Orthorhombic Nb4CoAg2 from first principles

Nb4CoAg2 was derived from Nb4Cu3 (P6/mmm) by replacing Cu by Au, then replacing Au by Co, then replacing 66.7% of the Co by Ag in an ordered pattern.

Our DFT code relaxed the cell in r2SCAN, with our DFT code's soft PAW datasets, plane waves to 500 eV, Gaussian smearing of 0.1 eV. A copy was also relaxed with the hybrid HSE06 (our DFT code) and PBEsol (our DFT code).

Computing times, on virtual CPUs of a shared AMD EPYC server
Method | k-points | One run
r2SCAN (our DFT code) | 10×10×8 | 2.1 min on 1 CPU
r2SCAN (GPAW) | 10×10×8 | not given
PBEsol (our DFT code) | 10×10×8 | 77 s on 1 CPU
r2SCAN+rVV10 (our DFT code) | 10×10×8 | 54 s on 1 CPU
HSE06 (our DFT code) | 8×8×7 | 48 s on 8 CPUs
One run is the wall time to compute the 7-atom cell from scratch, at fixed geometry with those k-points, plus any analysis of its bands, orbitals and charges, which differs between methods.

The properties listed below are for a state with no moment on Co. Bulk Nb4CoAg2 was computed without spin, since parallel spins gain little or nothing in it. At its relaxed geometry under PBEsol, an antiparallel start keeps its moments and ends about 5 meV per magnetic atom lower, which may be the k-mesh's error, so whether it is magnetic is left open. HSE06 tends to make a metal's bands too wide and its moments too large, so a GGA is often nearer to measurement. The density of states is a broadened average over interpolated bands, and can be 20% or more from the value at the Fermi level itself.

The crystal is orthorhombic (Cmmm). Its primitive cell in extended XYZ format, in Å:
7
Lattice="5.1276 0.0334 0 -2.5349 4.4573 0 0 0 5.0495" pbc="T T T"
Ag 2.564 0.017 2.525
Ag -1.267 2.229 2.525
Co 1.296 2.245 2.525
Nb 0.083 2.946 0
Nb 2.51 1.545 0
Nb 0 0 1.195
Nb 0 0 3.855

At 0 K, PBEsol finds no imaginary vibration at the zone centre, though HSE06 finds it unstable, with imaginary vibration at the zone centre (down to 35i cm⁻¹). In r2SCAN it is unstable against its elements.

Formation energy (eV/atom): r2SCAN gives 0.272, HSE06 gives 0.393, PBEsol gives 0.199
Volume per atom (Å³): r2SCAN gives 16.55, HSE06 gives 16.46, PBEsol gives 16.17
Bulk modulus (GPa): HSE06 gives 179, PBEsol gives 191
Density of states within 0.4 eV of E_F (states/eV per atom): r2SCAN gives 0.97, HSE06 gives 0.73, PBEsol gives 1.03
Shear modulus (GPa): HSE06 gives 83, PBEsol gives 86

It has no band gap in r2SCAN, and the states at the Fermi level are mainly Nb d and Co d. It has none in HSE06 either. The machine-learned potential PET-OMat-S disagrees on the shear modulus, giving 58 GPa.